Relaxed structures: CF5NS2

Hydrostatic pressure was applied to CF5NS2. The atoms and the lattice relaxed at each pressure.

CF5NS2 (P-1), relaxed in r2SCAN+D3(BJ):
{"group": "P-1", "cell": {"a": 4.756, "b": 7.269, "c": 7.807, "alpha": 97.15, "beta": 90.16, "gamma": 90.27}, "sites": [["C", "2i", 0.1292, 0.4894, 0.218], ["F", "2i", 0.131, 0.8622, 0.3544], ["F", "2i", 0.2417, 0.9114, 0.0844], ["F", "2i", 0.347, 0.2321, 0.8934], ["F", "2i", 0.4558, 0.2824, 0.623], ["F", "2i", 0.4682, 0.9983, 0.6984], ["N", "2i", 0.2419, 0.6078, 0.1438], ["S", "2i", 0.0194, 0.672, 0.7071], ["S", "2i", 0.3892, 0.8099, 0.2277]]}

CF5NS2 (P-1), relaxed in rVV10:
{"group": "P-1", "cell": {"a": 4.799, "b": 7.171, "c": 7.758, "alpha": 83.43, "beta": 88.91, "gamma": 89.8}, "sites": [["C", "2i", 0.1274, 0.4828, 0.7806], ["F", "2i", 0.1283, 0.8613, 0.6423], ["F", "2i", 0.2354, 0.914, 0.9205], ["F", "2i", 0.3448, 0.2343, 0.1043], ["F", "2i", 0.4493, 0.289, 0.383], ["F", "2i", 0.4681, 0.9941, 0.3035], ["N", "2i", 0.243, 0.6001, 0.859], ["S", "2i", 0.0245, 0.6784, 0.2974], ["S", "2i", 0.3888, 0.8071, 0.7724]]}

CF5NS2 (P-1), relaxed in HSE06+D3(BJ):
{"group": "P-1", "cell": {"a": 4.861, "b": 7.337, "c": 7.95, "alpha": 96.83, "beta": 90.41, "gamma": 90.85}, "sites": [["C", "2i", 0.1299, 0.4892, 0.2186], ["F", "2i", 0.1419, 0.8565, 0.354], ["F", "2i", 0.2406, 0.907, 0.0901], ["F", "2i", 0.36, 0.2329, 0.8921], ["F", "2i", 0.4572, 0.2843, 0.6279], ["F", "2i", 0.4701, 0.0042, 0.701], ["N", "2i", 0.2409, 0.608, 0.1483], ["S", "2i", 0.017, 0.6715, 0.7086], ["S", "2i", 0.3882, 0.807, 0.2284]]}

CF5NS2 (P-1), at 1 GPa, relaxed in r2SCAN+D3(BJ):
{"group": "P-1", "cell": {"a": 4.649, "b": 7.083, "c": 7.553, "alpha": 83.22, "beta": 89.54, "gamma": 88.88}, "sites": [["C", "2i", 0.1285, 0.4859, 0.7809], ["F", "2i", 0.1258, 0.866, 0.643], ["F", "2i", 0.2401, 0.9141, 0.922], ["F", "2i", 0.3351, 0.2333, 0.1055], ["F", "2i", 0.448, 0.2831, 0.3851], ["F", "2i", 0.4682, 0.9926, 0.3032], ["N", "2i", 0.2509, 0.6035, 0.8569], ["S", "2i", 0.0315, 0.6753, 0.2948], ["S", "2i", 0.3926, 0.8105, 0.7717]]}

CF5NS2 (P-1), at 1 GPa, relaxed in rVV10:
{"group": "P-1", "cell": {"a": 4.703, "b": 7.022, "c": 7.547, "alpha": 83.69, "beta": 88.86, "gamma": 88.57}, "sites": [["C", "2i", 0.1273, 0.4801, 0.7799], ["F", "2i", 0.1226, 0.865, 0.6408], ["F", "2i", 0.2357, 0.9156, 0.9266], ["F", "2i", 0.3326, 0.2357, 0.1041], ["F", "2i", 0.4437, 0.2892, 0.3905], ["F", "2i", 0.4687, 0.9892, 0.3046], ["N", "2i", 0.2524, 0.5962, 0.8595], ["S", "2i", 0.0353, 0.6803, 0.2982], ["S", "2i", 0.3921, 0.8076, 0.772]]}

CF5NS2 (P-1), at 1 GPa, relaxed in HSE06+D3(BJ):
{"group": "P-1", "cell": {"a": 4.72, "b": 7.118, "c": 7.639, "alpha": 83.4, "beta": 89.28, "gamma": 89.3}, "sites": [["C", "2i", 0.128, 0.4857, 0.7804], ["F", "2i", 0.1339, 0.863, 0.6443], ["F", "2i", 0.2385, 0.9106, 0.9189], ["F", "2i", 0.3465, 0.2346, 0.1057], ["F", "2i", 0.4503, 0.2837, 0.3808], ["F", "2i", 0.4698, 0.9968, 0.2998], ["N", "2i", 0.2481, 0.604, 0.8536], ["S", "2i", 0.0291, 0.6748, 0.2949], ["S", "2i", 0.3909, 0.8087, 0.772]]}

CF5NS2 (P-1), at 2 GPa, relaxed in r2SCAN+D3(BJ):
{"group": "P-1", "cell": {"a": 4.585, "b": 6.972, "c": 7.401, "alpha": 83.49, "beta": 89.43, "gamma": 87.99}, "sites": [["C", "2i", 0.1285, 0.4837, 0.78], ["F", "2i", 0.1227, 0.8684, 0.6418], ["F", "2i", 0.2399, 0.9151, 0.9265], ["F", "2i", 0.3269, 0.2345, 0.1049], ["F", "2i", 0.443, 0.2833, 0.3904], ["F", "2i", 0.4683, 0.9892, 0.3035], ["N", "2i", 0.2578, 0.6004, 0.8568], ["S", "2i", 0.0395, 0.6769, 0.2956], ["S", "2i", 0.3952, 0.8107, 0.7714]]}

CF5NS2 (P-1), at 2 GPa, relaxed in rVV10:
{"group": "P-1", "cell": {"a": 4.65, "b": 6.912, "c": 7.414, "alpha": 84.12, "beta": 88.74, "gamma": 87.59}, "sites": [["C", "2i", 0.1289, 0.4774, 0.7791], ["F", "2i", 0.1202, 0.8663, 0.6403], ["F", "2i", 0.238, 0.9158, 0.9309], ["F", "2i", 0.3225, 0.2374, 0.1056], ["F", "2i", 0.4388, 0.2903, 0.3968], ["F", "2i", 0.4692, 0.9865, 0.3053], ["N", "2i", 0.2627, 0.5921, 0.8586], ["S", "2i", 0.0433, 0.6821, 0.2976], ["S", "2i", 0.396, 0.8068, 0.7711]]}

CF5NS2 (P-1), at 2 GPa, relaxed in HSE06+D3(BJ):
{"group": "P-1", "cell": {"a": 4.646, "b": 6.983, "c": 7.466, "alpha": 83.74, "beta": 89.13, "gamma": 88.23}, "sites": [["C", "2i", 0.1287, 0.4829, 0.7797], ["F", "2i", 0.1297, 0.8654, 0.6435], ["F", "2i", 0.2393, 0.9118, 0.924], ["F", "2i", 0.3359, 0.2357, 0.1062], ["F", "2i", 0.4451, 0.284, 0.3874], ["F", "2i", 0.4706, 0.9926, 0.3009], ["N", "2i", 0.2571, 0.6001, 0.8537], ["S", "2i", 0.038, 0.6768, 0.2955], ["S", "2i", 0.3941, 0.8089, 0.7714]]}

CF5NS2 (P-1), at 3 GPa, relaxed in r2SCAN+D3(BJ):
{"group": "P-1", "cell": {"a": 4.54, "b": 6.889, "c": 7.289, "alpha": 83.78, "beta": 89.35, "gamma": 87.27}, "sites": [["C", "2i", 0.1289, 0.4818, 0.7792], ["F", "2i", 0.1207, 0.8699, 0.6409], ["F", "2i", 0.2404, 0.9155, 0.9299], ["F", "2i", 0.3202, 0.2358, 0.1048], ["F", "2i", 0.4391, 0.2839, 0.3948], ["F", "2i", 0.4683, 0.987, 0.3037], ["N", "2i", 0.264, 0.5978, 0.8564], ["S", "2i", 0.0456, 0.6782, 0.2957], ["S", "2i", 0.3975, 0.8104, 0.7711]]}

CF5NS2 (P-1), at 3 GPa, relaxed in rVV10:
{"group": "P-1", "cell": {"a": 4.609, "b": 6.831, "c": 7.313, "alpha": 84.49, "beta": 88.72, "gamma": 86.84}, "sites": [["C", "2i", 0.1299, 0.4754, 0.7784], ["F", "2i", 0.1183, 0.8674, 0.6398], ["F", "2i", 0.2395, 0.9157, 0.9343], ["F", "2i", 0.3151, 0.2388, 0.1064], ["F", "2i", 0.4351, 0.291, 0.4017], ["F", "2i", 0.4697, 0.9845, 0.3054], ["N", "2i", 0.2707, 0.589, 0.8576], ["S", "2i", 0.0496, 0.6833, 0.2968], ["S", "2i", 0.3988, 0.8062, 0.7705]]}

CF5NS2 (P-1), at 3 GPa, relaxed in HSE06+D3(BJ):
{"group": "P-1", "cell": {"a": 4.589, "b": 6.895, "c": 7.343, "alpha": 83.97, "beta": 89.12, "gamma": 87.48}, "sites": [["C", "2i", 0.1288, 0.4814, 0.7791], ["F", "2i", 0.1265, 0.8676, 0.6427], ["F", "2i", 0.2396, 0.9125, 0.9278], ["F", "2i", 0.3283, 0.2365, 0.106], ["F", "2i", 0.4412, 0.2835, 0.392], ["F", "2i", 0.4712, 0.9895, 0.3009], ["N", "2i", 0.2635, 0.5977, 0.8533], ["S", "2i", 0.0452, 0.6776, 0.2956], ["S", "2i", 0.3964, 0.8093, 0.7712]]}

CF5NS2 (P-1), at 4 GPa, relaxed in r2SCAN+D3(BJ):
{"group": "P-1", "cell": {"a": 4.507, "b": 6.82, "c": 7.198, "alpha": 84.07, "beta": 89.28, "gamma": 86.66}, "sites": [["C", "2i", 0.1297, 0.4801, 0.7784], ["F", "2i", 0.1194, 0.8709, 0.6404], ["F", "2i", 0.2412, 0.9154, 0.9328], ["F", "2i", 0.3143, 0.237, 0.1051], ["F", "2i", 0.4355, 0.2842, 0.3988], ["F", "2i", 0.4685, 0.9852, 0.3037], ["N", "2i", 0.2702, 0.5951, 0.8554], ["S", "2i", 0.0511, 0.6793, 0.2954], ["S", "2i", 0.3999, 0.81, 0.7706]]}

CF5NS2 (P-1), at 4 GPa, relaxed in rVV10:
{"group": "P-1", "cell": {"a": 4.575, "b": 6.769, "c": 7.229, "alpha": 84.78, "beta": 88.73, "gamma": 86.25}, "sites": [["C", "2i", 0.1311, 0.4738, 0.7777], ["F", "2i", 0.1173, 0.8683, 0.6391], ["F", "2i", 0.2407, 0.9157, 0.9368], ["F", "2i", 0.309, 0.2401, 0.1068], ["F", "2i", 0.4317, 0.2917, 0.4055], ["F", "2i", 0.4696, 0.9831, 0.3054], ["N", "2i", 0.2769, 0.5866, 0.8564], ["S", "2i", 0.0539, 0.6844, 0.2959], ["S", "2i", 0.4013, 0.8056, 0.77]]}

CF5NS2 (P-1), at 4 GPa, relaxed in HSE06+D3(BJ):
{"group": "P-1", "cell": {"a": 4.551, "b": 6.821, "c": 7.241, "alpha": 84.3, "beta": 89.18, "gamma": 86.78}, "sites": [["C", "2i", 0.1299, 0.4796, 0.7783], ["F", "2i", 0.1244, 0.8687, 0.6421], ["F", "2i", 0.2412, 0.9125, 0.931], ["F", "2i", 0.3211, 0.2376, 0.1065], ["F", "2i", 0.438, 0.2839, 0.3965], ["F", "2i", 0.4717, 0.9875, 0.3011], ["N", "2i", 0.2707, 0.5949, 0.8523], ["S", "2i", 0.0507, 0.6787, 0.2952], ["S", "2i", 0.399, 0.8089, 0.7706]]}
